Relaxed structures: Na3LiZn2S4

Hydrostatic pressure was applied to Na3LiZn2S4. The atoms and the lattice relaxed at each pressure.

Na3LiZn2S4 (Imm2), unstable to distortion according to a learned potential, relaxed in PBEsol (VASP):
{"group": "Imm2", "cell": {"a": 3.88, "b": 8.443, "c": 11.858}, "sites": [["Li", "2a", 0, 0, 0.7845], ["Na", "2b", 0, 0.5, 0.675], ["Na", "4d", 0, 0.3008, 0.9772], ["S", "2a", 0, 0, 0.3528], ["S", "2b", 0, 0.5, 0.3935], ["S", "4d", 0, 0.2032, 0.6554], ["Zn", "4d", 0, 0.2653, 0.2645]]}

Na3LiZn2S4 (Imm2), unstable to distortion according to a learned potential, relaxed in LDA (SIESTA):
{"group": "Imm2", "cell": {"a": 3.842, "b": 8.325, "c": 11.591}, "sites": [["Li", "2a", 0, 0, 0.7848], ["Na", "2b", 0, 0.5, 0.6768], ["Na", "4d", 0, 0.2991, 0.9757], ["S", "2a", 0, 0, 0.3561], ["S", "2b", 0, 0.5, 0.3977], ["S", "4d", 0, 0.2025, 0.6518], ["Zn", "4d", 0, 0.2654, 0.2648]]}

Na3LiZn2S4 (Imm2), at 5 GPa, relaxed in PBEsol (VASP):
{"group": "Imm2", "cell": {"a": 3.774, "b": 8.203, "c": 11.198}, "sites": [["Li", "2b", 0, 0.5, 0.7909], ["Na", "2a", 0, 0, 0.663], ["Na", "4d", 0, 0.2008, 0.975], ["S", "2a", 0, 0, 0.4056], ["S", "2b", 0, 0.5, 0.3553], ["S", "4d", 0, 0.302, 0.6517], ["Zn", "4d", 0, 0.2358, 0.2659]]}

Na3LiZn2S4 (Imm2), at 5 GPa, relaxed in LDA (SIESTA):
{"group": "Imm2", "cell": {"a": 3.747, "b": 8.108, "c": 11.024}, "sites": [["Li", "2b", 0, 0.5, 0.7898], ["Na", "2a", 0, 0, 0.6703], ["Na", "4d", 0, 0.2038, 0.973], ["S", "2a", 0, 0, 0.4077], ["S", "2b", 0, 0.5, 0.3589], ["S", "4d", 0, 0.302, 0.648], ["Zn", "4d", 0, 0.2345, 0.2656]]}

Na3LiZn2S4 (Imm2), at 10 GPa, relaxed in PBEsol (VASP):
{"group": "Imm2", "cell": {"a": 3.699, "b": 8.013, "c": 10.853}, "sites": [["Li", "2a", 0, 0, 0.7923], ["Na", "2b", 0, 0.5, 0.6662], ["Na", "4d", 0, 0.2938, 0.9728], ["S", "2a", 0, 0, 0.3582], ["S", "2b", 0, 0.5, 0.4105], ["S", "4d", 0, 0.1955, 0.6479], ["Zn", "4d", 0, 0.2649, 0.2657]]}

Na3LiZn2S4 (Imm2), at 10 GPa, relaxed in LDA (SIESTA):
{"group": "Imm2", "cell": {"a": 3.678, "b": 7.934, "c": 10.714}, "sites": [["Li", "2b", 0, 0.5, 0.7913], ["Na", "2a", 0, 0, 0.6725], ["Na", "4d", 0, 0.2087, 0.9709], ["S", "2a", 0, 0, 0.4124], ["S", "2b", 0, 0.5, 0.3617], ["S", "4d", 0, 0.3042, 0.6448], ["Zn", "4d", 0, 0.2341, 0.2653]]}

Na3LiZn2S4 (Imm2), at 20 GPa, relaxed in PBEsol (VASP):
{"group": "Imm2", "cell": {"a": 3.594, "b": 7.745, "c": 10.398}, "sites": [["Li", "2b", 0, 0.5, 0.7938], ["Na", "2a", 0, 0, 0.6718], ["Na", "4d", 0, 0.2149, 0.9694], ["S", "2a", 0, 0, 0.4165], ["S", "2b", 0, 0.5, 0.3632], ["S", "4d", 0, 0.3074, 0.6427], ["Zn", "4d", 0, 0.2343, 0.2652]]}

Na3LiZn2S4 (Imm2), at 20 GPa, relaxed in LDA (SIESTA):
{"group": "Imm2", "cell": {"a": 3.576, "b": 7.686, "c": 10.309}, "sites": [["Li", "2a", 0, 0, 0.7927], ["Na", "2b", 0, 0.5, 0.6762], ["Na", "4d", 0, 0.2837, 0.9682], ["S", "2a", 0, 0, 0.3661], ["S", "2b", 0, 0.5, 0.418], ["S", "4d", 0, 0.1931, 0.6404], ["Zn", "4d", 0, 0.2663, 0.2649]]}
